Monoclinic Pt2Ge2TeSe from first principles

Pt2Ge2TeSe was derived from PtGeTe (P213) by making a 2 + 2 superlattice of Te and Se (001) planes (on the ordered crystal's own axes).

VASP relaxed the cell in HSE06, with PBE PAW potentials (Ge_d, Se, Te_GW, Pt), a 500 eV cutoff, Gaussian smearing of 0.02 eV, 25% exact exchange screened at 0.2 1/Å, and energies, forces and stresses corrected to twice the k-points along each axis by r2SCAN's change. A copy was also relaxed with r2SCAN (VASP) and the machine-learned potential PET-MAD-S 1.6.

Computing times, on virtual CPUs of a shared Intel Xeon server
Method | k-points | One run
HSE06 (VASP) | 2×2×2 | not given
r2SCAN (VASP) | 4×4×4 | not given
TASK (GPAW) | 4×4×4 | 2.1 min on 4 CPUs
r2SCAN0 (VASP) | 3×3×3 | not given
PET-MAD-S 1.6 | n/a | under 1 s on 1 CPU
One run is the wall time to compute the 12-atom cell from scratch, at fixed geometry with those k-points, plus any analysis of its bands, orbitals and charges, which differs between methods. Semilocal runs correct the energies, forces and stresses of HSE06 (VASP) for a coarse k-mesh, and a single run's time leaves them out.

Spin-orbit coupling is left out of the properties listed below, though the crystal holds Pt and Te. The HSE06 k-mesh is coarse, which can put its gap about 0.1 eV off.

data_Pt2Ge2TeSe
_symmetry_space_group_name_H-M 'P21'
_symmetry_Int_Tables_number 4
_cell_length_a 6.15
_cell_length_b 6.154
_cell_length_c 6.153
_cell_angle_alpha 90
_cell_angle_beta 90.88
_cell_angle_gamma 90
loop_
_atom_site_label
_atom_site_fract_x
_atom_site_fract_y
_atom_site_fract_z
Ge1 0.3852 0.3834 0.3631
Ge2 0.8754 0.1225 0.1247
Se1 0.3807 0.1185 0.8689
Te1 0.1219 0.878 0.3727
Pt1 0.0082 0.4886 0.2359
Pt2 0.5118 0.0089 0.2564

Method | Band gap (eV) | Formation energy (eV/atom) | Volume per atom (Å³) | Bulk modulus (GPa)
HSE06 | 0.56 | −0.602 | 19.40 | n/a
r2SCAN | 0.26 | −0.523 | 19.72 | n/a
PET-MAD-S 1.6 | n/a | −0.537 | 19.76 | 121

In HSE06 the gap is indirect. r2SCAN0 typically makes a semiconductor's gap 0.7 eV too wide. The hybrid r2SCAN0 in the program VASP disagrees on the band gap, giving 1.28 eV. GLLB-SC in the program GPAW has no result, as it needs a gap in the underlying bands, and they have none.

At 0 K, PET-MAD-S 1.6 finds no imaginary vibration at the zone centre.